Relaxed structures from a DFT study of Cr on Ga's site in ZnInGaO4 (R3m); ordered model

They can include metastable forms, forms that only their symmetry keeps from distorting, and reference structures, such as a clean host or a free molecule. Many lattices were held, and may come from another functional.

A supercell with the defect (1 Cr, 8 Ga, 9 In, 36 O and 9 Zn atoms, charge +1, net moment 2 μB), relaxed in r2SCAN:
63
Lattice="-4.9757 -8.6182 0 -9.9514 0 0 3.3171 -3.8303 -8.603" pbc="T T T"
Zn -0.003 -9.566 -8.602
Zn -3.312 -3.834 -8.601
Zn 3.313 -3.831 -8.599
O -8.292 -10.531 -8.053
O -4.953 -10.525 -8.02
O -1.679 -10.522 -8.022
O -3.317 -7.659 -8.028
O -6.618 -7.643 -8.02
O -0.018 -7.641 -8.024
O -4.978 -4.809 -8.022
O -1.652 -4.81 -8.024
O 1.655 -4.788 -8.045
Ga -11.591 -10.536 -6.074
Ga -8.292 -10.533 -6.077
Ga -4.997 -10.537 -6.068
O -9.945 -9.579 -6.093
O -6.642 -9.58 -6.095
O -3.319 -9.467 -6.078
Ga -9.941 -7.675 -6.07
Ga -6.648 -7.678 -6.068
Cr -3.318 -7.661 -6.059
O -4.883 -6.759 -6.079
O -1.754 -6.758 -6.082
O -8.295 -6.707 -6.086
Ga -8.296 -4.79 -6.078
Ga -4.968 -4.77 -6.073
Ga -1.666 -4.771 -6.07
O -6.635 -3.831 -6.091
O -3.316 -3.823 -6.093
O -0.004 -3.83 -6.086
O -6.619 -7.653 -4.133
O -3.315 -7.659 -4.118
O -9.974 -7.647 -4.134
O -8.298 -4.79 -4.127
O -4.976 -4.811 -4.142
O -1.658 -4.813 -4.134
O -6.655 -1.903 -4.142
O -3.315 -1.914 -4.121
O 0.014 -1.905 -4.133
In -9.952 -9.573 -3.057
In -8.295 -6.7 -3.056
In -9.95 -3.833 -3.056
In -6.638 -3.832 -3.074
In -3.315 -3.832 -3.057
In -13.269 -9.575 -3.026
In -6.634 -9.575 -3.041
In -11.609 -6.702 -3.007
In -4.976 -6.703 -3.026
O -11.604 -8.626 -1.973
O -8.296 -8.608 -1.989
O -4.975 -8.617 -1.973
O -9.942 -5.74 -1.974
O -6.634 -5.738 -1.994
O -3.322 -5.735 -1.974
O -8.286 -2.875 -1.994
O -4.984 -2.877 -2.008
O -1.652 -2.88 -1.989
Zn -8.291 -8.615 -0.012
Zn -9.942 -5.738 -0.002
Zn -6.636 -5.735 -0.037
Zn -8.286 -2.877 -0.037
Zn -4.983 -2.875 -0.045
Zn -1.657 -2.869 -0.012

A supercell with the defect (1 Cr, 24 Ga, 25 In, 100 O and 25 Zn atoms, charge +1, net moment 2 μB), relaxed in r2SCAN:
175
Lattice="-8.2929 -4.7879 8.603 0 9.5758 8.603 -8.2929 4.7879 -8.603" pbc="T T T"
Ga -9.95 3.831 -6.08
Ga -6.635 3.831 -6.08
O -8.293 4.788 -6.085
Ga -8.293 6.702 -6.08
O -9.955 3.828 -4.123
O -6.631 3.828 -4.123
O -8.293 6.707 -4.123
In -9.953 1.915 -3.053
In -6.632 1.915 -3.053
In -11.611 4.786 -3.053
In -8.293 4.788 -3.07
In -4.974 4.786 -3.053
In -9.951 7.663 -3.053
In -6.635 7.663 -3.053
In -13.269 1.915 -3.042
In -3.316 1.915 -3.042
In -8.293 10.535 -3.042
O -11.604 2.876 -1.974
O -8.293 2.877 -1.991
O -4.981 2.876 -1.974
O -9.948 5.744 -1.991
O -6.637 5.744 -1.991
O -8.293 8.612 -1.974
Zn -11.606 2.875 -0.007
Zn -8.293 2.881 -0.036
Zn -4.979 2.875 -0.007
Zn -9.945 5.742 -0.036
Zn -6.641 5.742 -0.036
Zn -8.293 8.614 -0.007
O -13.263 1.919 0.555
O -9.929 1.928 0.583
O -6.656 1.928 0.583
O -3.323 1.919 0.555
O -11.588 4.801 0.583
O -8.293 4.788 0.579
O -4.998 4.801 0.583
O -9.951 7.635 0.583
O -6.634 7.635 0.583
O -8.293 10.527 0.555
Ga -11.612 -0.959 2.528
Ga -8.293 -0.96 2.529
Ga -4.973 -0.959 2.527
O -13.27 -0.001 2.513
O -9.951 0.002 2.515
O -6.634 0.002 2.515
O -3.316 -0.001 2.513
Ga -13.281 1.908 2.525
Ga -9.977 1.908 2.534
Ga -6.609 1.908 2.534
Ga -3.304 1.908 2.525
O -14.929 2.873 2.513
O -11.621 2.866 2.515
O -4.964 2.866 2.514
O -1.656 2.873 2.513
O -8.293 2.982 2.526
Ga -14.93 4.787 2.528
Ga -11.629 4.769 2.534
Cr -8.293 4.788 2.549
Ga -4.957 4.769 2.534
Ga -1.655 4.787 2.528
O -13.267 5.744 2.515
O -9.857 5.691 2.526
O -6.728 5.691 2.526
O -3.319 5.744 2.515
Ga -13.27 7.662 2.529
Ga -9.945 7.686 2.534
Ga -6.641 7.686 2.534
Ga -3.315 7.662 2.529
O -11.608 8.617 2.515
O -8.293 8.631 2.514
O -4.977 8.617 2.515
Ga -11.61 10.537 2.527
Ga -8.293 10.548 2.525
Ga -4.975 10.537 2.528
O -9.952 11.493 2.513
O -6.633 11.493 2.513
O -11.609 -0.958 4.483
O -8.293 -0.956 4.481
O -4.976 -0.958 4.483
O -13.265 1.917 4.482
O -9.932 1.925 4.469
O -6.653 1.926 4.469
O -3.32 1.917 4.482
O -14.927 4.789 4.483
O -11.592 4.799 4.469
O -8.293 4.788 4.485
O -4.994 4.799 4.469
O -1.658 4.789 4.483
O -9.952 7.639 4.469
O -6.634 7.639 4.469
O -13.267 7.66 4.481
O -3.318 7.66 4.481
O -11.61 10.533 4.483
O -8.293 10.53 4.482
O -4.975 10.533 4.483
In -8.293 -2.875 5.555
In -9.95 -0.005 5.556
In -6.635 -0.004 5.556
In -11.611 2.872 5.555
In -8.293 2.869 5.586
In -4.974 2.872 5.554
In -13.272 5.749 5.556
In -9.954 5.747 5.586
In -6.631 5.747 5.586
In -3.314 5.749 5.556
In -14.929 8.619 5.555
In -11.614 8.619 5.556
In -8.293 8.62 5.554
In -4.971 8.619 5.556
In -1.656 8.619 5.555
O -9.951 -1.915 6.619
O -6.634 -1.915 6.619
O -11.607 0.959 6.617
O -8.293 0.955 6.621
O -4.978 0.959 6.617
O -13.266 3.832 6.617
O -9.956 3.828 6.621
O -6.629 3.828 6.621
O -3.319 3.832 6.617
O -14.927 6.704 6.619
O -11.612 6.705 6.621
O -8.293 6.709 6.621
O -4.973 6.705 6.62
O -1.658 6.704 6.619
O -13.269 9.576 6.619
O -9.951 9.573 6.617
O -6.634 9.573 6.617
O -3.317 9.576 6.619
Zn -9.95 -1.917 8.59
Zn -6.635 -1.917 8.59
Zn -11.611 0.958 8.592
Zn -8.293 0.952 8.599
Zn -4.975 0.958 8.592
Zn -13.269 3.83 8.592
Zn -9.954 3.829 8.604
Zn -6.631 3.829 8.604
Zn -3.317 3.83 8.592
Zn -14.928 6.705 8.59
Zn -11.615 6.706 8.599
Zn -8.293 6.707 8.604
Zn -4.971 6.706 8.599
Zn -1.657 6.705 8.59
Zn -13.27 9.576 8.59
Zn -9.95 9.577 8.592
Zn -6.635 9.577 8.592
Zn -3.315 9.576 8.59
O -8.293 -2.874 9.157
O -9.958 -0.001 9.159
O -6.627 -0.001 9.159
O -11.616 2.869 9.16
O -8.293 2.87 9.155
O -4.969 2.869 9.16
O -13.273 5.74 9.159
O -9.953 5.747 9.155
O -6.632 5.747 9.154
O -3.313 5.74 9.159
O -14.928 8.619 9.157
O -11.607 8.625 9.159
O -8.293 8.626 9.16
O -4.978 8.625 9.159
O -1.658 8.619 9.157
O -8.293 0.956 11.11
Ga -8.293 2.872 11.13
O -9.952 3.83 11.108
O -6.634 3.83 11.108
Ga -9.952 5.746 11.13
Ga -6.633 5.746 11.13
O -11.611 6.704 11.109
O -8.293 6.704 11.108
O -4.974 6.704 11.109
O -8.293 2.871 13.083
O -9.953 5.746 13.083
O -6.633 5.746 13.083
O -8.293 4.788 15.219
Zn -8.293 4.788 17.19

A supercell with the defect (1 Cr, 8 Ga, 9 In, 36 O and 9 Zn atoms, charge +1, net moment 2 μB), relaxed in HSE06:
63
Lattice="-4.9688 -8.6062 0 -9.9376 0 0 3.3125 -3.825 -8.6122" pbc="T T T"
O -8.28 -10.517 -8.054
O -4.948 -10.51 -8.018
O -1.675 -10.508 -8.02
O -6.608 -7.635 -8.018
O -3.311 -7.649 -8.023
O -0.016 -7.633 -8.022
O -4.969 -4.801 -8.02
O -1.651 -4.802 -8.022
O 1.654 -4.782 -8.046
Ga -11.57 -10.522 -6.075
Ga -8.281 -10.519 -6.079
Ga -4.995 -10.523 -6.071
O -9.928 -9.568 -6.09
O -6.635 -9.569 -6.091
O -3.314 -9.445 -6.078
Ga -9.924 -7.669 -6.073
Ga -6.641 -7.671 -6.071
Cr -3.313 -7.651 -6.063
O -4.868 -6.755 -6.079
O -1.759 -6.753 -6.081
O -8.283 -6.697 -6.085
Ga -8.284 -4.783 -6.081
Ga -4.96 -4.759 -6.075
Ga -1.665 -4.76 -6.073
O -6.626 -3.826 -6.09
O -3.311 -3.815 -6.09
O -0.003 -3.826 -6.086
O -9.958 -7.637 -4.138
O -6.609 -7.642 -4.137
O -3.31 -7.649 -4.126
O -8.284 -4.783 -4.128
O -4.969 -4.803 -4.145
O -1.655 -4.806 -4.138
O -6.644 -1.902 -4.145
O -3.31 -1.912 -4.119
O 0.015 -1.903 -4.137
In -9.937 -9.56 -3.065
In -8.282 -6.691 -3.064
In -9.935 -3.828 -3.064
In -6.628 -3.827 -3.08
In -3.31 -3.826 -3.065
In -13.25 -9.562 -3.038
In -6.623 -9.562 -3.049
In -11.591 -6.693 -3.021
In -4.968 -6.694 -3.038
O -11.588 -8.613 -1.991
O -8.283 -8.595 -2.002
O -4.965 -8.604 -1.989
O -9.929 -5.733 -1.99
O -6.622 -5.731 -2.006
O -3.315 -5.729 -1.992
O -8.274 -2.87 -2.006
O -4.976 -2.873 -2.019
O -1.647 -2.876 -2.003
Zn -8.279 -8.604 -0.016
Zn -9.93 -5.732 -0.01
Zn -6.626 -5.73 -0.039
Zn -3.314 -5.73 -0.007
Zn -8.276 -2.872 -0.039
Zn -4.973 -2.87 -0.047
Zn -1.654 -2.866 -0.016
Zn -6.62 -0.004 -0.007
Zn -0.003 -0.001 -0.003

A supercell with the defect (1 Cr, 8 Ga, 9 In, 36 O and 9 Zn atoms, charge +1, net moment 2 μB), relaxed in PBEsol:
63
Lattice="-4.9748 -8.6167 0 -9.9497 0 0 3.3166 -3.8296 -8.5971" pbc="T T T"
Zn -3.311 -3.835 -8.596
Zn 3.313 -3.83 -8.593
O -8.29 -10.529 -8.051
O -4.951 -10.523 -8.016
O -1.679 -10.52 -8.018
O -3.316 -7.658 -8.02
O -6.615 -7.641 -8.017
O -0.018 -7.64 -8.021
O -4.976 -4.809 -8.019
O -1.651 -4.811 -8.021
O 1.655 -4.788 -8.043
Ga -11.588 -10.534 -6.069
Ga -8.29 -10.531 -6.074
Ga -4.997 -10.535 -6.065
O -9.942 -9.578 -6.09
O -6.641 -9.58 -6.093
O -3.318 -9.461 -6.073
Ga -9.939 -7.675 -6.067
Ga -6.646 -7.678 -6.065
Cr -3.317 -7.661 -6.05
O -4.877 -6.761 -6.075
O -1.758 -6.76 -6.078
O -8.293 -6.706 -6.084
Ga -8.294 -4.789 -6.075
Ga -4.966 -4.769 -6.069
Ga -1.666 -4.77 -6.066
O -6.634 -3.831 -6.089
O -3.315 -3.822 -6.09
O -0.003 -3.831 -6.084
O -6.617 -7.652 -4.13
O -3.314 -7.658 -4.117
O -9.971 -7.645 -4.13
O -8.295 -4.79 -4.123
O -4.974 -4.81 -4.138
O -1.656 -4.813 -4.129
O -6.653 -1.903 -4.138
O -3.314 -1.913 -4.115
O 0.015 -1.906 -4.129
In -9.95 -9.571 -3.054
In -8.292 -6.699 -3.053
In -9.947 -3.832 -3.052
In -6.636 -3.831 -3.07
In -3.314 -3.831 -3.054
In -13.266 -9.573 -3.025
In -6.632 -9.574 -3.037
In -11.606 -6.701 -3.005
In -4.974 -6.703 -3.025
O -11.602 -8.625 -1.972
O -8.294 -8.606 -1.986
O -4.972 -8.616 -1.971
O -9.94 -5.739 -1.972
O -6.631 -5.738 -1.992
O -3.32 -5.734 -1.973
O -8.284 -2.874 -1.992
O -4.982 -2.876 -2.005
O -1.65 -2.88 -1.986
Zn -8.289 -8.614 -0.011
Zn -9.939 -5.737 -0.002
Zn -6.634 -5.731 -0.035
Zn -3.32 -5.735 0.001
Zn -8.281 -2.878 -0.035
Zn -4.984 -2.876 -0.043
Zn -1.656 -2.869 -0.011
